Crystal record: Ni2Zn2BiAs (P4mm)

This crystal was built from Ni2Zn2SbAs (P4mm; itself made from Cu2Sb by substitution) by replacing Sb by Bi.

PBEsol: plane-wave DFT (VASP), gave the structure
SevenNet-l3i5: machine-learned potential, relaxed for itself
PBE: plane-wave DFT (our DFT code), relaxed for itself

Computing times, on virtual CPUs of a shared Intel Xeon (Granite Rapids) server
Method | k-points | One run
PBEsol (VASP) | 10×10×5 | not given
PBE (our DFT code) | 10×10×5 | 25 s on 1 CPU
r2SCAN (our DFT code) | 10×10×5 | 3.5 min on 1 CPU
SevenNet-l3i5 | n/a | under 1 s on 1 CPU
One run is the wall time to compute the 6-atom cell from scratch, at fixed geometry with those k-points, plus any analysis of its bands, orbitals and charges, which differs between methods.

The density of states is a broadened average over interpolated bands, and can be 20% or more from the value at the Fermi level itself. The properties listed below are for a state with no moment on Ni.

Formation energy (eV/atom): PBEsol gives −0.061, SevenNet-l3i5 gives −0.084, PBE gives −0.026
Volume per atom (Å³): PBEsol gives 15.30, SevenNet-l3i5 gives 16.28, PBE gives 16.14
Bulk modulus (GPa): SevenNet-l3i5 gives 105
Density of states at E_F (states/eV per atom): PBEsol gives 0.44, PBE gives 0.47
Highest phonon at Γ (cm⁻¹): SevenNet-l3i5 gives 230

It has no band gap in PBEsol.

At 0 K, PBEsol in our DFT code finds no imaginary vibration at the zone centre, though SevenNet-l3i5 finds it unstable, with imaginary vibration in a supercell of 24 atoms (down to 30i cm⁻¹).

The crystal is tetragonal (P4mm). Its primitive cell in POSCAR format:
Ni2Zn2BiAs
1.0
0 -3.5744 0
0 0 -3.5744
7.1851 0 0
Ni Zn As Bi
2 2 1 1
Direct
0.5 0.5 0.2599
0 0 0.7558
0 0.5 0.0097
0.5 0 0.0097
0 0 0.3387
0.5 0.5 0.6262